Relaxed structures: MgLaPd2Zn

One point defect at a time was put into MgLaPd2Zn: Mg vacancy; Mg-on-Zn antisite; Zn-on-Pd antisite. The perfect cell has 25 atoms. Its lattice was held, and the atoms relaxed.

MgLaPd2Zn (I-4m2), relaxed in PBEsol:
{"group": "I-4m2", "cell": {"a": 4.014, "c": 12.227}, "sites": [["La", "2a", 0, 0, 0], ["Mg", "2d", 0, 0.5, 0.75], ["Pd", "4e", 0, 0, 0.3898], ["Zn", "2c", 0, 0.5, 0.25]]}

A neutral Mg vacancy in MgLaPd2Zn (I-4m2), 25-atom cell, relaxed in r2SCAN:
{"group": "I-4", "cell": {"a": 9.107, "c": 12.207}, "sites": [["La", "2a", 0, 0, 0], ["La", "8g", 0.1017, 0.6996, 0.5059], ["Mg", "8g", 0.0983, 0.2022, 0.2479], ["Pd", "4e", 0, 0, 0.3868], ["Pd", "8g", 0.0977, 0.6927, 0.8822], ["Pd", "8g", 0.1011, 0.6963, 0.1081], ["Zn", "2c", 0, 0.5, 0.25], ["Zn", "8g", 0.0995, 0.2023, 0.7512]]}

A neutral Mg vacancy in MgLaPd2Zn (I-4m2), 25-atom cell, relaxed in PBEsol:
{"group": "I-4", "cell": {"a": 8.977, "c": 12.227}, "sites": [["La", "2a", 0, 0, 0], ["La", "8g", 0.102, 0.7002, 0.5043], ["Mg", "8g", 0.0984, 0.2007, 0.247], ["Pd", "4e", 0, 0, 0.3885], ["Pd", "8g", 0.0955, 0.6896, 0.8846], ["Pd", "8g", 0.1025, 0.6967, 0.1072], ["Zn", "2c", 0, 0.5, 0.25], ["Zn", "8g", 0.0991, 0.2047, 0.751]]}

A neutral Mg-on-Zn antisite in MgLaPd2Zn (I-4m2), 25-atom cell, relaxed in r2SCAN:
{"group": "I-4", "cell": {"a": 9.107, "c": 12.207}, "sites": [["La", "2a", 0, 0, 0], ["La", "8g", 0.0994, 0.7008, 0.4987], ["Mg", "2c", 0, 0.5, 0.25], ["Mg", "2d", 0, 0.5, 0.75], ["Mg", "8g", 0.1023, 0.1905, 0.2488], ["Pd", "4e", 0, 0, 0.3894], ["Pd", "8g", 0.0922, 0.6997, 0.8906], ["Pd", "8g", 0.1053, 0.707, 0.1138], ["Zn", "8g", 0.103, 0.2031, 0.7449]]}

A neutral Mg-on-Zn antisite in MgLaPd2Zn (I-4m2), 25-atom cell, relaxed in PBEsol:
{"group": "I-4", "cell": {"a": 8.977, "c": 12.227}, "sites": [["La", "2a", 0, 0, 0], ["La", "8g", 0.0992, 0.7008, 0.4978], ["Mg", "2c", 0, 0.5, 0.25], ["Mg", "2d", 0, 0.5, 0.75], ["Mg", "8g", 0.1021, 0.1891, 0.2481], ["Pd", "4e", 0, 0, 0.3911], ["Pd", "8g", 0.0897, 0.7, 0.8928], ["Pd", "8g", 0.1072, 0.7083, 0.1126], ["Zn", "8g", 0.1036, 0.2042, 0.7434]]}

A neutral Zn-on-Pd antisite in MgLaPd2Zn (I-4m2), 25-atom cell, relaxed in r2SCAN:
25
Lattice="-2.0364 6.1093 6.1037 -6.1093 -2.0364 -6.1037 -6.1093 -2.0364 6.1037" pbc="T T T"
Mg -8.147 -2.046 -3.069
Zn -6.109 0 -3.063
La -12.183 -4.042 0.026
La -8.108 -0.033 0.007
La -4.11 0.033 0.007
Pd -10.182 2.036 1.277
Pd -10.149 -2.04 1.371
Pd -6.136 -2.037 1.366
Pd -6.083 2.037 1.366
Pd -2.07 2.04 1.371
Mg -10.181 0.01 3.035
Zn -8.147 2.031 3.023
Zn -8.141 -2.039 3.095
Mg -6.109 0 3.062
Zn -4.078 2.039 3.095
Mg -6.121 4.071 3.052
Pd -12.217 0.014 4.729
Pd -8.153 0.018 4.74
Pd -4.066 -0.018 4.74
Pd -8.147 4.059 4.729
Zn -4.073 4.073 4.797
La -10.182 2.036 6.079
La -6.145 2.006 6.13
Zn -6.109 4.079 9.127
Mg -8.134 2.038 9.156

A neutral Zn-on-Pd antisite in MgLaPd2Zn (I-4m2), 25-atom cell, relaxed in PBEsol:
25
Lattice="-2.0072 6.0217 6.1135 -6.0217 -2.0072 -6.1135 -6.0217 -2.0072 6.1135" pbc="T T T"
Mg -8.027 -2.024 -3.071
Zn -6.022 0 -3.057
La -12.009 -3.982 0.033
La -7.991 -0.034 0.007
La -4.052 0.034 0.007
Pd -10.036 2.007 1.247
Pd -6.051 -2.002 1.345
Pd -5.993 2.002 1.345
Pd -10.006 -2.006 1.356
Pd -2.038 2.006 1.356
Mg -10.038 0.017 3.043
Zn -8.029 1.999 3.025
Mg -6.034 4.01 3.05
Zn -8.028 -2.002 3.095
Mg -6.022 0 3.073
Zn -4.016 2.002 3.095
Pd -12.05 0.024 4.76
Pd -8.038 0.019 4.774
Pd -4.005 -0.019 4.774
Pd -8.022 3.991 4.76
Zn -4.014 4.014 4.807
La -10.036 2.007 6.096
La -6.056 1.975 6.146
Zn -6.021 4.023 9.138
Mg -8.017 2.012 9.163
